Crystal record: Co3PtNi2Cu2Al8 (I4mm)

This crystal was modelled from Co2NiCuAl4 (P4mm; itself made from NiAl by substitution) by replacing 25% of the Co by Pt in an ordered pattern.

Structure relaxed by r2SCAN in the program VASP. Relaxed separately: PBEsol (Quantum ESPRESSO) and the machine-learned potential MACE-MPA-0.

Computing times, on virtual CPUs of a shared Intel Xeon server
Method | k-points | One run
r2SCAN (VASP) | 8×8×8 | not given
PBEsol (Quantum ESPRESSO) | 8×8×8 | 22 min on 16 CPUs
MACE-MPA-0 | n/a | under 1 s on 1 CPU
One run is the wall time to compute the 16-atom cell from scratch, at fixed geometry with those k-points, plus any analysis of its bands, orbitals and charges, which differs between methods.

r2SCAN tends to overstate a metal's moments. The spins were started parallel, and another order may lie lower.

data_Co3PtNi2Cu2Al8
_symmetry_space_group_name_H-M 'I4mm'
_symmetry_Int_Tables_number 107
_cell_length_a 4.1
_cell_length_b 4.1
_cell_length_c 23.347
_cell_angle_alpha 90
_cell_angle_beta 90
_cell_angle_gamma 90
loop_
_atom_site_label
_atom_site_fract_x
_atom_site_fract_y
_atom_site_fract_z
Al1 0 0.5 0.0646
Al2 0 0.5 0.1851
Al3 0 0.5 0.3167
Al4 0 0.5 0.4335
Pt1 0 0 0.9995
Co1 0 0 0.5
Co2 0 0 0.3743
Co3 0 0 0.8736
Ni1 0 0 0.1263
Ni2 0 0 0.6244
Cu1 0 0 0.2514
Cu2 0 0 0.7507

Property | Method and value
Formation energy (eV/atom) | r2SCAN gives −0.596, PBEsol gives −0.559, MACE-MPA-0 gives −0.562
Spin moment per atom (μB) | r2SCAN gives 0.13, PBEsol gives 0.09
Volume per atom (Å³) | r2SCAN gives 12.27, PBEsol gives 12.15, MACE-MPA-0 gives 12.42
Bulk modulus (GPa) | MACE-MPA-0 gives 168

It has no band gap in r2SCAN. The force field EAM has no result, as it relaxes the crystal to another structure.

At 0 K, MACE-MPA-0 finds no imaginary vibration in a supercell of 64 atoms. Its r2SCAN energy of mixing from Co2NiCuAl4 and Pt2NiCuAl4 in the P4mm structure is −23 meV/atom.